Relaxed structures: Ni2SeTe

In a sheet of Ni2SeTe, every Ni atom was replaced by Mn, Fe or Pd. Each began in the structure of Ni2SeTe, and the atoms and the in-plane lattice relaxed within its symmetry.

A sheet of Ni2SeTe, relaxed in PBEsol:
4
Lattice="3.5353 0 0 0 3.5353 0 0 0 16.2545" pbc="T T F"
Te 0 0 6.459
Ni 1.768 0 8.265
Ni 0 1.768 8.265
Se 1.768 1.768 9.775

A sheet of Mn2SeTe, spin-polarized, relaxed in PBEsol:
4
Lattice="3.5939 0 0 0 3.5939 0 0 0 16.4051" pbc="T T F"
Te 0 0 6.567
Mn 1.797 0 8.341
Mn 0 1.797 8.341
Se 1.797 1.797 9.865

A sheet of Fe2SeTe, spin-polarized, relaxed in PBEsol:
4
Lattice="3.509 0 0 0 3.509 0 0 0 16.3906" pbc="T T F"
Te 0 0 6.498
Fe 1.754 0 8.335
Fe 0 1.754 8.335
Se 1.754 1.754 9.914

A sheet of Pd2SeTe, unstable to distortion according to a learned potential, relaxed in PBEsol:
4
Lattice="4.2711 0 0 0 4.2711 0 0 0 16.5501" pbc="T T F"
Te 0 0 6.914
Pd 2.136 0 8.423
Pd 0 2.136 8.423
Se 2.136 2.136 9.658

A sheet of Pd2SeTe, held on the lattice of Ni2SeTe, relaxed in PBEsol:
4
Lattice="3.5353 0 0 0 3.5353 0 0 0 16.2545" pbc="T T F"
Te 0 0 6.184
Pd 1.768 0 8.271
Pd 0 1.768 8.271
Se 1.768 1.768 10.039
